Relaxed structures: SnSi2O6

In SnSi2O6, every Sn atom was replaced by Ti or Ge. Each began in the structure of SnSi2O6, and the atoms and the lattice relaxed within its symmetry.

SnSi2O6 (C2/c), relaxed in r2SCAN (VASP):
{"group": "C2/c", "cell": {"a": 9.709, "b": 8.931, "c": 5.359, "beta": 109.62}, "sites": [["O", "8f", 0.1197, 0.0688, 0.1465], ["O", "8f", 0.143, 0.4936, 0.961], ["O", "8f", 0.1474, 0.2452, 0.6972], ["Si", "8f", 0.198, 0.4163, 0.7378], ["Sn", "4e", 0, 0.1084, 0.75]]}

TiSi2O6 (C2/c), relaxed in r2SCAN (VASP):
{"group": "C2/c", "cell": {"a": 9.616, "b": 8.735, "c": 5.317, "beta": 109.91}, "sites": [["O", "8f", 0.1167, 0.0696, 0.1338], ["O", "8f", 0.1399, 0.242, 0.7224], ["O", "8f", 0.142, 0.4932, 0.4572], ["Si", "8f", 0.2013, 0.4163, 0.7492], ["Ti", "4e", 0, 0.1075, 0.75]]}

TiSi2O6 (C2/c), relaxed in PBEsol (VASP):
{"group": "C2/c", "cell": {"a": 9.637, "b": 8.739, "c": 5.332, "beta": 109.85}, "sites": [["O", "8f", 0.1153, 0.0688, 0.132], ["O", "8f", 0.1403, 0.2414, 0.7278], ["O", "8f", 0.1416, 0.4908, 0.4575], ["Si", "8f", 0.2024, 0.4164, 0.7527], ["Ti", "4e", 0, 0.1071, 0.75]]}

GeSi2O6 (C2/c), relaxed in r2SCAN (VASP):
{"group": "C2/c", "cell": {"a": 9.351, "b": 8.458, "c": 5.26, "beta": 110.0}, "sites": [["Ge", "4e", 0, 0.096, 0.75], ["O", "8f", 0.111, 0.0741, 0.1342], ["O", "8f", 0.1411, 0.4963, 0.459], ["O", "8f", 0.1418, 0.23, 0.7148], ["Si", "8f", 0.1983, 0.4097, 0.7468]]}

GeSi2O6 (C2/c), relaxed in PBEsol (VASP):
{"group": "C2/c", "cell": {"a": 9.386, "b": 8.478, "c": 5.279, "beta": 110.02}, "sites": [["Ge", "4e", 0, 0.0966, 0.75], ["O", "8f", 0.1102, 0.0747, 0.1338], ["O", "8f", 0.1404, 0.4954, 0.4599], ["O", "8f", 0.1432, 0.2289, 0.7171], ["Si", "8f", 0.1989, 0.4097, 0.7495]]}

GeSi2O6 (C2/c), held on the lattice of SnSi2O6, relaxed in r2SCAN (VASP):
{"group": "C2/c", "cell": {"a": 9.708, "b": 8.931, "c": 5.359, "beta": 109.62}, "sites": [["Ge", "4e", 0, 0.1149, 0.75], ["O", "8f", 0.1123, 0.0701, 0.107], ["O", "8f", 0.1381, 0.2441, 0.72], ["O", "8f", 0.1513, 0.4967, 0.9977], ["Si", "8f", 0.2031, 0.4131, 0.7759]]}

GeSi2O6 (C2/c), held on the lattice of SnSi2O6, relaxed in PBEsol (VASP):
{"group": "C2/c", "cell": {"a": 9.73, "b": 8.942, "c": 5.377, "beta": 109.56}, "sites": [["Ge", "4e", 0, 0.114, 0.75], ["O", "8f", 0.1115, 0.0698, 0.1077], ["O", "8f", 0.1391, 0.2429, 0.7228], ["O", "8f", 0.1508, 0.4971, 0.9998], ["Si", "8f", 0.2035, 0.4128, 0.7791]]}
